Relaxed structures: Pb5S2SeTe2

The amount of Br in Pb5S2SeTe2 was varied, by putting it in place of one S atom (site 1 of 2) in cells of 50 and 20 atoms. In each cell the atoms and the lattice relaxed.

Pb5S2SeTe2 (Imm2), relaxed in r2SCAN:
{"group": "Imm2", "cell": {"a": 4.392, "b": 6.29, "c": 22.065}, "sites": [["Pb", "2a", 0, 0, 0.0039], ["Pb", "2a", 0, 0, 0.1892], ["Pb", "2a", 0, 0, 0.4077], ["Pb", "2a", 0, 0, 0.5913], ["Pb", "2a", 0, 0, 0.8076], ["S", "2b", 0, 0.5, 0.0005], ["S", "2b", 0, 0.5, 0.5959], ["Se", "2b", 0, 0.5, 0.4057], ["Te", "2b", 0, 0.5, 0.1988], ["Te", "2b", 0, 0.5, 0.7995]]}

Pb5S2SeTe2 (Imm2), relaxed in r2SCAN+rVV10:
{"group": "Imm2", "cell": {"a": 4.367, "b": 6.249, "c": 21.925}, "sites": [["Pb", "2a", 0, 0, 0.0039], ["Pb", "2a", 0, 0, 0.1892], ["Pb", "2a", 0, 0, 0.4076], ["Pb", "2a", 0, 0, 0.5914], ["Pb", "2a", 0, 0, 0.8077], ["S", "2b", 0, 0.5, 0.0003], ["S", "2b", 0, 0.5, 0.596], ["Se", "2b", 0, 0.5, 0.4057], ["Te", "2b", 0, 0.5, 0.1989], ["Te", "2b", 0, 0.5, 0.7992]]}

Br substituting for S (site 1 of 2) in Pb5S2SeTe2 (Imm2), 10% Br, relaxed in r2SCAN:
50
Lattice="8.8454 -6.3378 0 6.6279 3.1603 11.0602 -6.6279 -3.1603 11.0602" pbc="T T T"
Pb -0.019 -0.012 4.081
Te 4.461 -3.164 4.431
Te 8.832 -3.182 4.41
Te 6.643 -6.33 6.632
Te 2.164 -0.005 6.598
Pb 2.18 -3.19 6.822
Pb 11.053 -3.174 6.803
Pb -2.175 -3.141 6.822
Pb 6.685 -3.163 6.86
Pb 4.292 0.002 8.855
Pb 0.035 -6.307 9.019
Pb 4.425 -6.334 8.958
Se -4.42 -3.165 8.983
Se 0.002 -3.165 8.99
Se 4.425 -3.166 8.983
Se 8.863 -3.177 8.986
Se 13.243 -3.171 8.986
Pb -0.03 -0.024 9.019
Pb 2.236 -9.216 11.14
S 2.2 -6.378 11.074
S -2.189 -6.299 11.086
S 6.65 -6.291 11.074
Pb 6.615 -3.453 11.14
Pb -2.283 -3.332 11.13
Pb 11.053 -3.174 11.136
Pb 2.288 -2.999 11.13
S 2.193 -0.032 11.086
Br 6.63 -0.005 11.053
Pb 4.425 -6.334 13.113
Pb 0.024 -6.149 13.091
Pb -0.019 -0.182 13.091
S 4.422 -3.255 13.189
S 13.232 -3.272 13.202
S 0.002 -3.165 13.202
S -4.417 -3.076 13.189
S 8.874 -3.076 13.202
Pb 8.985 -0.165 13.213
Pb 4.276 0.155 13.213
Pb 6.651 -3.159 15.141
Pb 2.261 -3.192 15.22
Pb -2.256 -3.138 15.22
Pb 11.053 -3.174 15.26
Te 6.646 -6.326 15.47
Te 2.172 -0.007 15.491
Te 6.63 -0.005 15.466
Te 0.002 -3.165 17.688
Te 4.469 -3.165 17.658
Te 8.835 -3.179 17.692
Pb 8.794 -6.345 17.92
Pb 2.341 -3.173 19.915

Br substituting for S (site 1 of 2) in Pb5S2SeTe2 (Imm2), 10% Br, relaxed in PBEsol:
50
Lattice="8.7303 -6.237 0 6.5423 3.1108 10.9151 -6.5423 -3.1108 10.9151" pbc="T T T"
Pb 2.323 -3.121 2.12
Pb 8.683 -6.247 4.046
Te 4.406 -3.114 4.39
Te 8.723 -3.132 4.365
Te 6.552 -6.226 6.514
Te 2.129 -0.006 6.481
Pb -2.162 -3.091 6.738
Pb 2.167 -3.14 6.738
Pb 10.91 -3.123 6.725
Pb 6.589 -3.11 6.79
Pb 4.211 -0.006 8.759
Pb 0.018 -6.212 8.889
Pb 4.367 -6.234 8.855
Se -4.358 -3.114 8.861
Se 0.002 -3.115 8.863
Se 4.363 -3.116 8.861
Se 8.741 -3.122 8.873
Se 13.078 -3.124 8.873
Pb -0.013 -0.019 8.889
S -2.165 -6.211 10.925
S 2.189 -6.225 10.923
S 6.546 -6.243 10.923
S 2.169 -0.02 10.925
Br 6.544 -0.005 10.902
Pb 2.194 -9.078 11.004
Pb 6.54 -3.389 11.004
Pb -2.201 -3.204 11.003
Pb 10.91 -3.123 11.012
Pb 2.205 -3.027 11.003
Pb 0.013 -6.178 12.922
Pb -0.009 -0.052 12.922
Pb 4.367 -6.234 12.954
S -4.357 -3.106 13.013
S 0.002 -3.115 13.017
S 4.361 -3.125 13.013
S 8.744 -3.116 13.004
S 13.075 -3.13 13.004
Pb 4.224 0.001 13.036
Pb -2.172 -3.091 15.024
Pb 2.176 -3.14 15.024
Pb 6.594 -3.11 14.961
Pb 10.91 -3.123 15.032
Te 6.554 -6.225 15.28
Te 2.141 -0.006 15.305
Te 6.544 -0.005 15.263
Te 0.002 -3.115 17.443
Te 4.418 -3.114 17.396
Te 8.725 -3.131 17.429
Pb 8.688 -6.247 17.705
Pb 2.335 -3.114 19.674

Br substituting for S (site 1 of 2) in Pb5S2SeTe2 (Imm2), 25% Br, relaxed in r2SCAN:
20
Lattice="-4.5357 -6.3481 0 -4.4771 6.3075 0 2.2385 -3.1537 -10.9828" pbc="T T T"
S -2.282 -6.338 -10.963
Br -2.253 -0.01 -10.979
Pb -2.286 -9.211 -10.885
Pb -2.279 -3.465 -10.885
S -4.521 -3.184 -8.867
S -0.015 -3.164 -8.872
Pb -4.437 -6.329 -8.795
Pb -4.605 -0.04 -8.795
Pb -2.233 -3.151 -6.969
Pb -2.273 3.131 -6.969
Te -2.253 -0.01 -6.592
Te -2.282 -6.338 -6.545
Te -4.521 -3.184 -4.463
Te -4.492 3.144 -4.414
Pb -4.47 0.002 -4.112
Pb -0.036 -0.023 -4.112
Pb -6.685 -3.18 -2.226
Pb -2.358 -3.188 -2.226
Se -6.76 -0.03 -2.069
Se -2.253 -0.01 -2.057

Br substituting for S (site 1 of 2) in Pb5S2SeTe2 (Imm2), 25% Br, relaxed in PBEsol:
20
Lattice="-4.4812 -6.2613 0 -4.4139 6.2145 0 2.207 -3.1072 -10.8117" pbc="T T T"
S -2.257 -6.25 -10.807
Pb -2.263 -9.112 -10.709
Pb -2.252 -3.387 -10.709
Pb -4.381 -6.245 -8.668
S -4.464 -3.142 -8.729
S -0.017 -3.119 -8.747
Pb -4.547 -0.04 -8.668
Pb -2.205 -3.114 -6.842
Pb -2.243 3.09 -6.842
Te -2.224 -0.012 -6.476
Te -2.257 -6.25 -6.412
Te -4.464 -3.142 -4.433
Te -4.431 3.096 -4.369
Pb -4.411 -0.005 -4.055
Pb -0.036 -0.019 -4.055
Pb -6.591 -3.143 -2.179
Pb -2.338 -3.142 -2.179
Se -6.671 -0.035 -2.035
Se -2.224 -0.012 -2.01
Br -4.431 3.096 -0.002

Br substituting for S (site 1 of 2) in Pb5S2SeTe2 (Imm2), 25% Br, relaxed in r2SCAN+rVV10:
20
Lattice="-4.5192 -6.3062 0 -4.4512 6.2589 0 2.2256 -3.1295 -10.8817" pbc="T T T"
S -2.277 -6.294 -10.873
Pb -2.283 -9.17 -10.782
Pb -2.27 -3.419 -10.782
S -4.502 -3.165 -8.785
S -0.017 -3.141 -8.797
Pb -4.42 -6.287 -8.721
Pb -4.584 -0.043 -8.721
Pb -2.224 -3.133 -6.89
Pb -2.262 3.109 -6.89
Te -2.277 -6.294 -6.473
Te -2.243 -0.012 -6.528
Te -4.502 -3.165 -4.44
Te -4.468 3.118 -4.384
Pb -4.449 -0.002 -4.078
Pb -0.036 -0.022 -4.078
Pb -6.649 -3.164 -2.196
Pb -2.355 -3.166 -2.196
Se -6.728 -0.035 -2.049
Se -2.243 -0.012 -2.031
Br -4.468 3.118 -0.002
